Relaxed structures: Li2CaSiO4

Hydrostatic pressure was applied to Li2CaSiO4. The atoms and the lattice relaxed at each pressure.

Li2CaSiO4 (I-42m), at 2.5 GPa, relaxed in PBEsol:
{"group": "I-42m", "cell": {"a": 5.003, "c": 6.333}, "sites": [["Ca", "2b", 0, 0, 0.5], ["Li", "4d", 0, 0.5, 0.25], ["O", "8i", 0.1923, 0.1923, 0.8544], ["Si", "2a", 0, 0, 0]]}

Li2CaSiO4 (I-42m), at 5 GPa, relaxed in PBEsol:
{"group": "I-42m", "cell": {"a": 4.981, "c": 6.248}, "sites": [["Ca", "2b", 0, 0, 0.5], ["Li", "4d", 0, 0.5, 0.25], ["O", "8i", 0.1927, 0.1927, 0.8527], ["Si", "2a", 0, 0, 0]]}

Li2CaSiO4 (I-42m), at 7.5 GPa, relaxed in PBEsol:
{"group": "I-42m", "cell": {"a": 4.959, "c": 6.176}, "sites": [["Ca", "2b", 0, 0, 0.5], ["Li", "4d", 0, 0.5, 0.25], ["O", "8i", 0.1932, 0.1932, 0.8514], ["Si", "2a", 0, 0, 0]]}

Li2CaSiO4 (I-42m), at 10 GPa, relaxed in PBEsol:
{"group": "I-42m", "cell": {"a": 4.939, "c": 6.112}, "sites": [["Ca", "2b", 0, 0, 0.5], ["Li", "4d", 0, 0.5, 0.25], ["O", "8i", 0.1937, 0.1937, 0.8502], ["Si", "2a", 0, 0, 0]]}
